Crystal record: Pb2MnNbO6 (P21/m)

The starting structure is that of Ca2TiTaO6 (P21/m), with Ti replaced by Mn, Ta replaced by Nb, and Ca replaced by Pb.

Method
VASP relaxed the atoms and the lattice in PBE+U, with PBE PAW potentials (O, Mn_pv, Nb_pv, Pb_d), a 520 eV cutoff, Gaussian smearing of 0.05 eV, U = 3.9 eV on Mn d and 4×3×4 k-points along the computed cell's own vectors. r2SCAN was run once at that geometry, with no U, from the same starting spins. The spins are collinear and spin–orbit coupling is left out, so no moment has an orbital part. An atom's moment is the part within a sphere round it, so the atoms' moments needn't add up to the cell's. In a test, such moments on V to Ni lay typically 0.2 to 0.4 μB from measured ordered moments. In a test, a search of spin orders like the one below ended with antiparallel spins for three in four known antiferromagnets, and with parallel ones for seven in eight ferromagnets.

Computing times, on virtual CPUs of a shared server
Method | k-points | Work | Runs | Total CPU time
PBE+U (VASP) | 4×3×4 | 1 cell of 20 atoms, relaxed | 3 | 79 min
r2SCAN (VASP) | 4×3×4 | 1 cell of 20 atoms, fixed geometry | 1 | 53 min
A total includes any relaxation, mostly from another method's geometry, and further runs for band edges, spin states, other properties or references, whose cells and meshes can differ.

The PBE+U formation energy is against the pure elements, each relaxed by the same method but with no U on Mn. It includes the fitted corrections of Wang et al. (2021) that the Materials Project uses: −0.687 eV for each O and −1.668 eV for each Mn. In a test on known compounds, such values lay typically 0.05 eV per atom from measured enthalpies, and over 0.18 in one case of ten. It doesn't show whether the crystal is stable against other compounds.

Structure
The crystal is monoclinic, P21/m (No. 11), with a = 5.819 Å, b = 7.990 Å, c = 5.825 Å, β = 95.2°. These and the sites are of the conventional cell, and the computed one has 20 atoms.

Element | Site | Position | Spin moment in PBE+U (μB) | Spin moment in r2SCAN (μB)
O | 4f | 0.2489, 0.0340, 0.2129 | 0.03 | 0.04
O | 4f | 0.7377, 0.0279, 0.2694 | −0.03 | −0.01
O | 2e | 0.4938, 3/4, 0.0569 | 0.00 | 0.00
O | 2e | 0.0329, 1/4, 0.5567 | −0.06 | −0.01
Mn | 2c | 0, 0, 1/2 | 3.89 | 3.76
Nb | 2b | 1/2, 0, 0 | 0.03 | 0.05
Pb | 2e | 0.0088, 3/4, 0.0139 | 0.00 | 0.00
Pb | 2e | 0.4522, 1/4, 0.4880 | 0.00 | 0.00

Results
Net spin moment of the 20-atom cell: PBE+U gives 8.00 μB, r2SCAN gives 8.00 μB
Formation energy: PBE+U gives −2.149 eV/atom
Volume: PBE+U gives 13.49 Å³ per atom

In PBE+U the state given has parallel spins, and a gap at the computed k-points. Its spins started with sizes of 5 μB on Mn and 0.6 μB on Nb. The crystal was first relaxed from a start with parallel spins, and one other pattern of signs was then tried at that geometry. The first state is the one given. The other had antiparallel spins that cancel, and lay 15 meV per atom of Mn above it. An order that wasn't tried may lie lower. The relaxation kept the symmetry of the atoms and their starting spins. Any distortions of under 0.02 Å were then averaged out.